Relaxed structures: RuP

In RuP, every Ru atom was replaced by Ni, Os or Ir. Each began in the structure of RuP, and the atoms and the lattice relaxed within its symmetry.

NiP (Cmcm), relaxed in r2SCAN (VASP):
{"group": "Cmcm", "cell": {"a": 3.416, "b": 5.914, "c": 4.867}, "sites": [["Ni", "4b", 0, 0.5, 0], ["P", "4c", 0, 0.1666, 0.25]]}

NiP (Cmcm), relaxed in PBEsol (VASP):
{"group": "Cmcm", "cell": {"a": 3.406, "b": 5.899, "c": 4.824}, "sites": [["Ni", "4b", 0, 0.5, 0], ["P", "4c", 0, 0.1667, 0.25]]}

OsP (Pnma), relaxed in r2SCAN (VASP):
{"group": "Pnma", "cell": {"a": 5.471, "b": 3.52, "c": 5.881}, "sites": [["Os", "4c", 0.0232, 0.25, 0.7939], ["P", "4c", 0.1805, 0.75, 0.5827]]}

OsP (Pnma), relaxed in PBEsol (VASP):
{"group": "Pnma", "cell": {"a": 5.412, "b": 3.514, "c": 5.844}, "sites": [["Os", "4c", 0.0125, 0.25, 0.7974], ["P", "4c", 0.1803, 0.75, 0.5839]]}

IrP (Pnma), unstable to distortion according to a learned potential, relaxed in r2SCAN (VASP):
{"group": "Pnma", "cell": {"a": 5.562, "b": 3.627, "c": 5.735}, "sites": [["Ir", "4c", 0.0233, 0.25, 0.799], ["P", "4c", 0.1838, 0.75, 0.5866]]}

IrP (Pnma), unstable to distortion according to a learned potential, relaxed in PBEsol (VASP):
{"group": "Pnma", "cell": {"a": 5.49, "b": 3.615, "c": 5.719}, "sites": [["Ir", "4c", 0.0163, 0.25, 0.8009], ["P", "4c", 0.1843, 0.75, 0.5887]]}

NiP (Pnma), held on the lattice of RuP, relaxed in r2SCAN (VASP):
{"group": "Pnma", "cell": {"a": 5.525, "b": 3.173, "c": 6.148}, "sites": [["Ni", "4c", 0.0078, 0.75, 0.2448], ["P", "4c", 0.238, 0.75, 0.575]]}

NiP (Pnma), held on the lattice of RuP, relaxed in PBEsol (VASP):
{"group": "Pnma", "cell": {"a": 5.49, "b": 3.121, "c": 6.139}, "sites": [["Ni", "4c", 0.0161, 0.75, 0.2288], ["P", "4c", 0.2165, 0.75, 0.5711]]}
